Computed properties of Hf2TaWSi2 (Pmn21)

Hf2TaWSi2 was built from HfWSi (Pnma) by making a 2 + 2 superlattice of W and Ta (100) planes.

Method
The geometry is from r2SCAN (VASP, 450 eV cutoff) under symmetry constraints. Values from the machine-learned potential PET-OMat-S and AM05 (VASP) follow a separate relaxation.

Computing times, on virtual CPUs of a shared Intel Xeon server
Method | k-points | One run
r2SCAN (VASP) | 8×4×4 | 2.5 min on 4 CPUs
AM05 (VASP) | 8×4×4 | 2.1 min on 2 CPUs
r2SCAN+rVV10 (VASP) | 8×4×4 | 2.1 min on 8 CPUs
PET-OMat-S | n/a | under 1 s on 1 CPU
One run is the wall time to compute the 12-atom cell from scratch, at fixed geometry with those k-points, plus any analysis of its bands, orbitals and charges, which differs between methods.

Optical values are for the mean permittivity over polarisations, from direct transitions, broadened by 0.1 eV or more, and lack excitons, local fields and phonons. They have a k-mesh of their own (12×6×6), which can leave them a few per cent off. Free electrons have Gaussian fillings of 0.2 eV here, and an assumed damping of 0.1 eV. In tests on known metals, the reflectance of orange or red light was typically 5 points off, but up to 30 in coloured ones such as copper and gold. In tests on known crystals, the index and extinction at 193 nm were typically 0.1 off, and at times 0.6. The density of states is a broadened average over interpolated bands, and can be 20% or more from the value at the Fermi level itself.

Structure
data_Hf2TaWSi2
_symmetry_space_group_name_H-M 'Pmn21'
_symmetry_Int_Tables_number 31
_cell_length_a 3.534
_cell_length_b 6.925
_cell_length_c 8.298
_cell_angle_alpha 90
_cell_angle_beta 90
_cell_angle_gamma 90
loop_
_atom_site_label
_atom_site_fract_x
_atom_site_fract_y
_atom_site_fract_z
Si1 0 0.0077 0.1423
Si2 0 0.5054 0.3602
Hf1 0 0.7895 0.8323
Hf2 0 0.2932 0.6649
Ta1 0 0.8795 0.44
W1 0 0.3872 0.0603

Properties
Property | r2SCAN | PET-OMat-S | AM05
Formation energy (eV/atom) | −0.737 | −0.664 | −0.760
Volume per atom (Å³) | 16.92 | 17.18 | 16.58
Reflectance at 589 nm (%) | 53.0 | n/a | 54.4
Refractive index at 589 nm | 3.65 | n/a | 3.74
Extinction coefficient at 193 nm | 2.07 | n/a | 2.17
Bulk modulus (GPa) | n/a | 182 | n/a
Density of states within 0.4 eV of E_F (states/eV per atom) | 0.24 | n/a | 0.27

It has no band gap in r2SCAN, and the states at the Fermi level are mainly Hf d, Ta d and W d.

Stability
At 0 K, PET-OMat-S finds no imaginary vibration in a supercell of 48 atoms.